Relaxed structures: PdNi7

Biaxial strain was applied to PdNi7 in the (001) plane. Positive strain is tensile. Indices refer to the conventional cell of the ordered crystal (Pmmm). On the cubic axes of the simpler crystal in which Ni and Pd aren't told apart, (001) is of the type {110}. The atoms and the rest of the lattice relaxed, so that the only stress is the imposed one.

PdNi7 (Pmmm), -0.75% biaxial strain in the (001) plane, spin-polarized, relaxed in PBE (VASP):
{"group": "Pmmm", "cell": {"a": 2.54, "b": 3.489, "c": 10.302}, "sites": [["Ni", "1c", 0, 0, 0.5], ["Ni", "2q", 0, 0, 0.2594], ["Ni", "2t", 0.5, 0.5, 0.1405], ["Ni", "2t", 0.5, 0.5, 0.3799], ["Pd", "1a", 0, 0, 0]]}

PdNi7 (Pmmm), +0.75% biaxial strain in the (001) plane, spin-polarized, relaxed in PBE (VASP):
{"group": "Pmmm", "cell": {"a": 2.578, "b": 3.542, "c": 10.166}, "sites": [["Ni", "1c", 0, 0, 0.5], ["Ni", "2q", 0, 0, 0.2588], ["Ni", "2t", 0.5, 0.5, 0.1388], ["Ni", "2t", 0.5, 0.5, 0.3794], ["Pd", "1a", 0, 0, 0]]}

PdNi7 (Pmmm), +1.5% biaxial strain in the (001) plane, spin-polarized, relaxed in PBE (VASP):
{"group": "Pmmm", "cell": {"a": 2.597, "b": 3.568, "c": 10.108}, "sites": [["Ni", "1c", 0, 0, 0.5], ["Ni", "2q", 0, 0, 0.2586], ["Ni", "2t", 0.5, 0.5, 0.1381], ["Ni", "2t", 0.5, 0.5, 0.3792], ["Pd", "1a", 0, 0, 0]]}

PdNi7 (Pmmm), +1.5% biaxial strain in the (001) plane, other dimensions held, spin-polarized, relaxed in PBE (VASP):
{"group": "Pmmm", "cell": {"a": 2.597, "b": 3.568, "c": 10.23}, "sites": [["Ni", "1c", 0, 0, 0.5], ["Ni", "2q", 0, 0, 0.2588], ["Ni", "2t", 0.5, 0.5, 0.139], ["Ni", "2t", 0.5, 0.5, 0.3794], ["Pd", "1a", 0, 0, 0]]}
